Relaxed structures: HfZr2NbO8

Biaxial strain was applied to HfZr2NbO8 in the (001) plane. Positive strain is tensile. Indices refer to the conventional cell of the ordered crystal (Pmm2). On the tetragonal axes of the simpler crystal in which Nb and Zr aren't told apart, (001) is of the type {001}. The atoms and the rest of the lattice relaxed, so that the only stress is the imposed one.

HfZr2NbO8 (Pmm2), +1.2% biaxial strain in the (001) plane, relaxed in PBE (VASP):
{"group": "Pmm2", "cell": {"a": 3.643, "b": 3.643, "c": 10.374}, "sites": [["Hf", "1a", 0, 0, 0.0028], ["Nb", "1d", 0.5, 0.5, 0.2493], ["O", "1b", 0, 0.5, 0.0993], ["O", "1b", 0, 0.5, 0.3417], ["O", "1b", 0, 0.5, 0.5952], ["O", "1b", 0, 0.5, 0.8491], ["O", "1c", 0.5, 0, 0.1564], ["O", "1c", 0.5, 0, 0.3988], ["O", "1c", 0.5, 0, 0.6527], ["O", "1c", 0.5, 0, 0.9066], ["Zr", "1a", 0, 0, 0.4972], ["Zr", "1d", 0.5, 0.5, 0.7508]]}

HfZr2NbO8 (Pmm2), +2.4% biaxial strain in the (001) plane, relaxed in PBE (VASP):
{"group": "Pmm2", "cell": {"a": 3.686, "b": 3.686, "c": 10.329}, "sites": [["Hf", "1a", 0, 0, 0.0028], ["Nb", "1d", 0.5, 0.5, 0.2494], ["O", "1b", 0, 0.5, 0.0983], ["O", "1b", 0, 0.5, 0.3409], ["O", "1b", 0, 0.5, 0.5942], ["O", "1b", 0, 0.5, 0.848], ["O", "1c", 0.5, 0, 0.1574], ["O", "1c", 0.5, 0, 0.3999], ["O", "1c", 0.5, 0, 0.6537], ["O", "1c", 0.5, 0, 0.9076], ["Zr", "1a", 0, 0, 0.4972], ["Zr", "1d", 0.5, 0.5, 0.7507]]}

HfZr2NbO8 (Pmm2), +3.6% biaxial strain in the (001) plane, relaxed in PBE (VASP):
{"group": "Pmm2", "cell": {"a": 3.729, "b": 3.73, "c": 10.292}, "sites": [["Hf", "1a", 0, 0, 0.0028], ["Nb", "1d", 0.5, 0.5, 0.2494], ["O", "1b", 0, 0.5, 0.0971], ["O", "1b", 0, 0.5, 0.3399], ["O", "1b", 0, 0.5, 0.593], ["O", "1b", 0, 0.5, 0.8468], ["O", "1c", 0.5, 0, 0.1584], ["O", "1c", 0.5, 0, 0.401], ["O", "1c", 0.5, 0, 0.6549], ["O", "1c", 0.5, 0, 0.9087], ["Zr", "1a", 0, 0, 0.4972], ["Zr", "1d", 0.5, 0.5, 0.7507]]}

HfZr2NbO8 (Pmm2), +3.6% biaxial strain in the (001) plane, other dimensions held, relaxed in PBE (VASP):
{"group": "Pmm2", "cell": {"a": 3.729, "b": 3.73, "c": 10.428}, "sites": [["Hf", "1a", 0, 0, 0.0027], ["Nb", "1d", 0.5, 0.5, 0.2493], ["O", "1b", 0, 0.5, 0.0949], ["O", "1b", 0, 0.5, 0.3377], ["O", "1b", 0, 0.5, 0.591], ["O", "1b", 0, 0.5, 0.8447], ["O", "1c", 0.5, 0, 0.1605], ["O", "1c", 0.5, 0, 0.4033], ["O", "1c", 0.5, 0, 0.6571], ["O", "1c", 0.5, 0, 0.9108], ["Zr", "1a", 0, 0, 0.4973], ["Zr", "1d", 0.5, 0.5, 0.7508]]}
